Relaxed structures: AlBN2

One point defect at a time was put into AlBN2: N vacancy (next to 1 Al and 3 B); B-on-Al antisite. The perfect cell has 36 atoms. Its lattice was held, and the atoms relaxed.

A neutral N vacancy (next to 1 Al and 3 B) in AlBN2 (P3m1), 36-atom cell, spin-polarized, relaxed in PBEsol (Quantum ESPRESSO):
{"group": "R3m", "cell": {"a": 8.553, "c": 14.008}, "sites": [["Al", "3a", 0, 0, 0.2513], ["Al", "3a", 0, 0, 0.611], ["Al", "3a", 0, 0, 0.9542], ["Al", "18c", 0.0013, 0.3337, 0.9468], ["B", "9b", 0.2033, 0.4065, 0.7763], ["B", "9b", 0.2127, 0.1063, 0.4355], ["B", "9b", 0.2199, 0.11, 0.774], ["N", "3a", 0, 0, 0.4754], ["N", "3a", 0, 0, 0.8143], ["N", "9b", 0.2145, 0.1073, 0.3289], ["N", "9b", 0.2208, 0.1104, 0.6643], ["N", "9b", 0.221, 0.442, 0.6713], ["N", "18c", 0.0116, 0.3402, 0.478]]}

A neutral B-on-Al antisite in AlBN2 (P3m1), 36-atom cell, relaxed in PBEsol (Quantum ESPRESSO):
{"group": "R3m", "cell": {"a": 8.553, "c": 14.008}, "sites": [["Al", "3a", 0, 0, 0.6127], ["Al", "3a", 0, 0, 0.9457], ["Al", "18c", 0.0036, 0.3368, 0.9458], ["B", "3a", 0, 0, 0.2846], ["B", "9b", 0.2134, 0.1067, 0.4373], ["B", "9b", 0.2218, 0.4437, 0.4395], ["B", "9b", 0.222, 0.4441, 0.7762], ["N", "3a", 0, 0, 0.157], ["N", "3a", 0, 0, 0.477], ["N", "3a", 0, 0, 0.8108], ["N", "9b", 0.1974, 0.0987, 0.3258], ["N", "9b", 0.2213, 0.1106, 0.9998], ["N", "9b", 0.2222, 0.4444, 0.3309], ["N", "18c", 0.0011, 0.3361, 0.1431]]}
